Relaxed structures: LaIrSi3

In LaIrSi3, every Si atom was replaced by Ge or Pb. Each began in the structure of LaIrSi3, and the atoms and the lattice relaxed within its symmetry.

LaIrSi3 (I4mm), relaxed in PBE (VASP):
{"group": "I4mm", "cell": {"a": 4.298, "c": 9.897}, "sites": [["Ir", "2a", 0, 0, 0.6539], ["La", "2a", 0, 0, 0.9986], ["Si", "2a", 0, 0, 0.412], ["Si", "4b", 0, 0.5, 0.2625]]}

LaIrSi3 (I4mm), relaxed in LDA (GPAW):
{"group": "I4mm", "cell": {"a": 4.238, "c": 9.756}, "sites": [["Ir", "2a", 0, 0, 0.6537], ["La", "2a", 0, 0, 0.9988], ["Si", "2a", 0, 0, 0.4124], ["Si", "4b", 0, 0.5, 0.2623]]}

LaIrSi3 (I4mm), relaxed in PBEsol (CP2K):
{"group": "I4mm", "cell": {"a": 4.279, "c": 9.837}, "sites": [["Ir", "2a", 0, 0, 0.654], ["La", "2a", 0, 0, 0.9992], ["Si", "2a", 0, 0, 0.4124], ["Si", "4b", 0, 0.5, 0.2619]]}

LaIrGe3 (I4mm), relaxed in PBE (VASP):
{"group": "I4mm", "cell": {"a": 4.47, "c": 10.186}, "sites": [["Ge", "2a", 0, 0, 0.4181], ["Ge", "4b", 0, 0.5, 0.26], ["Ir", "2a", 0, 0, 0.6556], ["La", "2a", 0, 0, 0.9957]]}

LaIrGe3 (I4mm), relaxed in LDA (GPAW):
{"group": "I4mm", "cell": {"a": 4.383, "c": 9.966}, "sites": [["Ge", "2a", 0, 0, 0.4171], ["Ge", "4b", 0, 0.5, 0.2603], ["Ir", "2a", 0, 0, 0.6555], ["La", "2a", 0, 0, 0.9963]]}

LaIrGe3 (I4mm), relaxed in PBEsol (CP2K):
{"group": "I4mm", "cell": {"a": 4.465, "c": 10.15}, "sites": [["Ge", "2a", 0, 0, 0.4192], ["Ge", "4b", 0, 0.5, 0.259], ["Ir", "2a", 0, 0, 0.6562], ["La", "2a", 0, 0, 0.996]]}

LaIrPb3 (I4mm), unstable to distortion according to a learned potential, relaxed in LDA (GPAW):
{"group": "I4mm", "cell": {"a": 4.89, "c": 11.015}, "sites": [["Ir", "2a", 0, 0, 0.6636], ["La", "2a", 0, 0, 0.9875], ["Pb", "2a", 0, 0, 0.4308], ["Pb", "4b", 0, 0.5, 0.2538]]}

LaIrPb3 (I4mm), unstable to distortion according to a learned potential, relaxed in PBEsol (CP2K):
{"group": "I4mm", "cell": {"a": 4.987, "c": 11.307}, "sites": [["Ir", "2a", 0, 0, 0.6629], ["La", "2a", 0, 0, 0.9886], ["Pb", "2a", 0, 0, 0.4324], ["Pb", "4b", 0, 0.5, 0.2528]]}

LaIrGe3 (I4mm), held on the lattice of LaIrSi3, relaxed in PBE (VASP):
{"group": "I4mm", "cell": {"a": 4.298, "c": 9.897}, "sites": [["Ge", "2a", 0, 0, 0.4136], ["Ge", "4b", 0, 0.5, 0.2625], ["Ir", "2a", 0, 0, 0.6518], ["La", "2a", 0, 0, 0.9992]]}

LaIrGe3 (I4mm), held on the lattice of LaIrSi3, relaxed in LDA (GPAW):
{"group": "I4mm", "cell": {"a": 4.238, "c": 9.756}, "sites": [["Ge", "2a", 0, 0, 0.4137], ["Ge", "4b", 0, 0.5, 0.2624], ["Ir", "2a", 0, 0, 0.6521], ["La", "2a", 0, 0, 0.9989]]}

LaIrGe3 (I4mm), held on the lattice of LaIrSi3, relaxed in PBEsol (CP2K):
{"group": "I4mm", "cell": {"a": 4.279, "c": 9.837}, "sites": [["Ge", "2a", 0, 0, 0.4142], ["Ge", "4b", 0, 0.5, 0.2618], ["Ir", "2a", 0, 0, 0.652], ["La", "2a", 0, 0, 0.9997]]}
